Magnetic moments of BaTbMn2O6 (Cmmm)

The starting structure is Materials Project mp-558858.

Method
VASP relaxed the atoms and the lattice in PBE+U, with PBE PAW potentials (O, Mn_pv, Ba_sv_GW, Tb_3), a 520 eV cutoff, Gaussian smearing of 0.05 eV, U = 3.9 eV on Mn d and 4×4×3 k-points along the computed cell's own vectors. r2SCAN was run once at that geometry, with no U, from the same starting spins. The spins are collinear and spin–orbit coupling is left out, so no moment has an orbital part. An atom's moment is the part within a sphere round it, so the atoms' moments needn't add up to the cell's. In a test, such moments on V to Ni lay typically 0.2 to 0.4 μB from measured ordered moments. In a test, a search of spin orders like the one below ended with antiparallel spins for three in four known antiferromagnets, and with parallel ones for seven in eight ferromagnets.

Computing times, on virtual CPUs of a shared Intel Xeon server
Method | k-points | Work | Runs | Total CPU time
PBE+U (VASP) | 4×4×3 | 1 cell of 20 atoms, relaxed | 5 | 97 min
r2SCAN (VASP) | 4×4×3 | 1 cell of 20 atoms, fixed geometry | 1 | 48 min
A total includes any relaxation, mostly from another method's geometry, and further runs for band edges, spin states, other properties or references, whose cells and meshes can differ.

The 4f electrons of Tb are frozen in the core, as in Tb³⁺, so no computed moment includes theirs. By Hund's rules the free ion has 9 μB, from spin and orbit together, and a crystal's field can lower that. In a metal, r2SCAN tends to overstate moments. The PBE+U formation energy is against the pure elements, each relaxed by the same method but with no U on Mn. It includes the fitted corrections of Wang et al. (2021) that the Materials Project uses: −0.687 eV for each O and −1.668 eV for each Mn. In a test on known compounds, such values lay typically 0.05 eV per atom from measured enthalpies, and over 0.18 in one case of ten. It doesn't show whether the crystal is stable against other compounds.

Structure
The crystal is orthorhombic (Cmmm). Its 20-atom cell in JSON:
{"lattice_angstrom": [[3.8863, -3.9823, 0.0], [3.8863, 3.9823, 0.0], [0.0, 0.0, 7.7503]], "species": ["O", "O", "O", "O", "O", "O", "O", "O", "O", "O", "O", "O", "Mn", "Mn", "Mn", "Mn", "Ba", "Ba", "Tb", "Tb"], "fractional": [[0.0, 0.5, 0.2866], [0.275, 0.275, 0.0], [0.1869, 0.1869, 0.5], [0.5, 0.5, 0.3146], [0.8131, 0.8131, 0.5], [0.5, 0.0, 0.2866], [0.5, 0.5, 0.6854], [0.0, 0.0, 0.7676], [0.0, 0.5, 0.7134], [0.725, 0.725, 0.0], [0.0, 0.0, 0.2324], [0.5, 0.0, 0.7134], [0.7493, 0.7493, 0.2582], [0.2507, 0.2507, 0.2582], [0.2507, 0.2507, 0.7418], [0.7493, 0.7493, 0.7418], [0.7536, 0.2464, 0.0], [0.2464, 0.7536, 0.0], [0.762, 0.238, 0.5], [0.238, 0.762, 0.5]]}

Spin moments in μB, without the 4f electrons of Tb, in the same order of atoms:
PBE+U: −0.07 −0.04 −0.12 −0.06 −0.12 −0.07 −0.06 −0.08 −0.07 −0.04 −0.08 −0.07 3.63 3.63 3.63 3.63 0.00 0.00 0.04 0.04
r2SCAN: 0.00 0.03 −0.05 0.00 −0.05 0.00 0.00 0.00 0.00 0.03 0.00 0.00 3.40 3.40 3.40 3.40 0.00 0.00 0.03 0.03

Results
Net spin moment of the 20-atom cell, without the 4f electrons of Tb: PBE+U gives 14.00 μB, r2SCAN gives 14.00 μB
Formation energy: PBE+U gives −2.716 eV/atom
Volume: PBE+U gives 11.99 Å³ per atom

In PBE+U the state given has parallel spins, and no gap or one of under 0.1 eV. Its spins started with sizes of 5 μB on Mn. The crystal was first relaxed from a start with parallel spins, and two other patterns of signs were then tried at that geometry. The first state is the one given. The nearest other had antiparallel spins that cancel, and lay 44 meV per atom of Mn above it. An order that wasn't tried may lie lower. The relaxation kept the symmetry of the atoms and their starting spins. Any distortions of under 0.02 Å were then averaged out.